Relaxed structures: SnPbGe2

A uniaxial stress strained SnPbGe2 along [001]. Positive strain is tensile. The atoms and the rest of the lattice relaxed, so that the only stress is the imposed one.

SnPbGe2 (P-4m2), -1% uniaxial strain along [001], relaxed in PBEsol (GPAW):
{"group": "P-4m2", "cell": {"a": 4.404, "c": 6.148}, "sites": [["Ge", "2g", 0, 0.5, 0.7427], ["Pb", "1a", 0, 0, 0], ["Sn", "1c", 0.5, 0.5, 0.5]]}

SnPbGe2 (P-4m2), -2% uniaxial strain along [001], relaxed in PBEsol (GPAW):
{"group": "P-4m2", "cell": {"a": 4.42, "c": 6.086}, "sites": [["Ge", "2g", 0, 0.5, 0.7427], ["Pb", "1a", 0, 0, 0], ["Sn", "1c", 0.5, 0.5, 0.5]]}

SnPbGe2 (P-4m2), -3% uniaxial strain along [001], relaxed in PBEsol (GPAW):
{"group": "P-4m2", "cell": {"a": 4.436, "c": 6.024}, "sites": [["Ge", "2g", 0, 0.5, 0.7427], ["Pb", "1a", 0, 0, 0], ["Sn", "1c", 0.5, 0.5, 0.5]]}

SnPbGe2 (P-4m2), -3% uniaxial strain along [001], other dimensions held, relaxed in PBEsol (GPAW):
{"group": "P-4m2", "cell": {"a": 4.389, "c": 6.024}, "sites": [["Ge", "2g", 0, 0.5, 0.7427], ["Pb", "1a", 0, 0, 0], ["Sn", "1c", 0.5, 0.5, 0.5]]}
